Relaxed structures: Ti3STe5

Biaxial strain was applied to Ti3STe5 in the (0001) plane. Positive strain is tensile. Indices refer to the conventional cell of the ordered crystal (P3m1). The atoms and the rest of the lattice relaxed, so that the only stress is the imposed one.

Ti3STe5 (P3m1), relaxed in r2SCAN+D3(BJ) (VASP):
{"group": "P3m1", "cell": {"a": 3.699, "c": 19.638}, "sites": [["S", "1b", "1/3", "2/3", 0.078], ["Te", "1b", "1/3", "2/3", 0.4131], ["Te", "1b", "1/3", "2/3", 0.7558], ["Te", "1c", "2/3", "1/3", 0.2364], ["Te", "1c", "2/3", "1/3", 0.5791], ["Te", "1c", "2/3", "1/3", 0.9262], ["Ti", "1a", 0, 0, 0.019], ["Ti", "1a", 0, 0, 0.325], ["Ti", "1a", 0, 0, 0.6674]]}

Ti3STe5 (P3m1), +1% biaxial strain in the (0001) plane, relaxed in r2SCAN+D3(BJ) (VASP):
{"group": "P3m1", "cell": {"a": 3.736, "c": 19.494}, "sites": [["S", "1b", "1/3", "2/3", 0.0772], ["Te", "1b", "1/3", "2/3", 0.4133], ["Te", "1b", "1/3", "2/3", 0.7556], ["Te", "1c", "2/3", "1/3", 0.2369], ["Te", "1c", "2/3", "1/3", 0.5793], ["Te", "1c", "2/3", "1/3", 0.926], ["Ti", "1a", 0, 0, 0.0188], ["Ti", "1a", 0, 0, 0.3253], ["Ti", "1a", 0, 0, 0.6675]]}

Ti3STe5 (P3m1), +1% biaxial strain in the (0001) plane, relaxed in rev-vdW-DF2 (VASP):
{"group": "P3m1", "cell": {"a": 3.719, "c": 19.234}, "sites": [["S", "1b", "1/3", "2/3", 0.078], ["Te", "1b", "1/3", "2/3", 0.4164], ["Te", "1b", "1/3", "2/3", 0.7582], ["Te", "1c", "2/3", "1/3", 0.2354], ["Te", "1c", "2/3", "1/3", 0.5774], ["Te", "1c", "2/3", "1/3", 0.9227], ["Ti", "1a", 0, 0, 0.0179], ["Ti", "1a", 0, 0, 0.3261], ["Ti", "1a", 0, 0, 0.668]]}

Ti3STe5 (P3m1), +2% biaxial strain in the (0001) plane, relaxed in r2SCAN+D3(BJ) (VASP):
{"group": "P3m1", "cell": {"a": 3.773, "c": 19.289}, "sites": [["S", "1b", "1/3", "2/3", 0.0763], ["Te", "1b", "1/3", "2/3", 0.4137], ["Te", "1b", "1/3", "2/3", 0.756], ["Te", "1c", "2/3", "1/3", 0.2372], ["Te", "1c", "2/3", "1/3", 0.5796], ["Te", "1c", "2/3", "1/3", 0.9253], ["Ti", "1a", 0, 0, 0.0184], ["Ti", "1a", 0, 0, 0.3257], ["Ti", "1a", 0, 0, 0.6678]]}

Ti3STe5 (P3m1), +2% biaxial strain in the (0001) plane, relaxed in rev-vdW-DF2 (VASP):
{"group": "P3m1", "cell": {"a": 3.756, "c": 19.071}, "sites": [["S", "1b", "1/3", "2/3", 0.077], ["Te", "1b", "1/3", "2/3", 0.4165], ["Te", "1b", "1/3", "2/3", 0.7584], ["Te", "1c", "2/3", "1/3", 0.2358], ["Te", "1c", "2/3", "1/3", 0.5778], ["Te", "1c", "2/3", "1/3", 0.9223], ["Ti", "1a", 0, 0, 0.0176], ["Ti", "1a", 0, 0, 0.3263], ["Ti", "1a", 0, 0, 0.6682]]}

Ti3STe5 (P3m1), +3% biaxial strain in the (0001) plane, relaxed in r2SCAN+D3(BJ) (VASP):
{"group": "P3m1", "cell": {"a": 3.81, "c": 19.061}, "sites": [["S", "1b", "1/3", "2/3", 0.0756], ["Te", "1b", "1/3", "2/3", 0.4142], ["Te", "1b", "1/3", "2/3", 0.7562], ["Te", "1c", "2/3", "1/3", 0.2375], ["Te", "1c", "2/3", "1/3", 0.5797], ["Te", "1c", "2/3", "1/3", 0.9247], ["Ti", "1a", 0, 0, 0.018], ["Ti", "1a", 0, 0, 0.326], ["Ti", "1a", 0, 0, 0.668]]}

Ti3STe5 (P3m1), +3% biaxial strain in the (0001) plane, relaxed in rev-vdW-DF2 (VASP):
{"group": "P3m1", "cell": {"a": 3.793, "c": 18.913}, "sites": [["S", "1b", "1/3", "2/3", 0.0761], ["Te", "1b", "1/3", "2/3", 0.4166], ["Te", "1b", "1/3", "2/3", 0.7585], ["Te", "1c", "2/3", "1/3", 0.2361], ["Te", "1c", "2/3", "1/3", 0.5783], ["Te", "1c", "2/3", "1/3", 0.922], ["Ti", "1a", 0, 0, 0.0175], ["Ti", "1a", 0, 0, 0.3265], ["Ti", "1a", 0, 0, 0.6685]]}

Ti3STe5 (P3m1), +3% biaxial strain in the (0001) plane, other dimensions held, relaxed in r2SCAN+D3(BJ) (VASP):
{"group": "P3m1", "cell": {"a": 3.81, "c": 19.638}, "sites": [["S", "1b", "1/3", "2/3", 0.0745], ["Te", "1b", "1/3", "2/3", 0.4117], ["Te", "1b", "1/3", "2/3", 0.7537], ["Te", "1c", "2/3", "1/3", 0.2393], ["Te", "1c", "2/3", "1/3", 0.5814], ["Te", "1c", "2/3", "1/3", 0.9274], ["Ti", "1a", 0, 0, 0.0186], ["Ti", "1a", 0, 0, 0.3257], ["Ti", "1a", 0, 0, 0.6676]]}

Ti3STe5 (P3m1), +3% biaxial strain in the (0001) plane, other dimensions held, relaxed in rev-vdW-DF2 (VASP):
{"group": "P3m1", "cell": {"a": 3.793, "c": 19.428}, "sites": [["S", "1b", "1/3", "2/3", 0.0748], ["Te", "1b", "1/3", "2/3", 0.4151], ["Te", "1b", "1/3", "2/3", 0.7559], ["Te", "1c", "2/3", "1/3", 0.2384], ["Te", "1c", "2/3", "1/3", 0.5794], ["Te", "1c", "2/3", "1/3", 0.9241], ["Ti", "1a", 0, 0, 0.0177], ["Ti", "1a", 0, 0, 0.327], ["Ti", "1a", 0, 0, 0.6677]]}
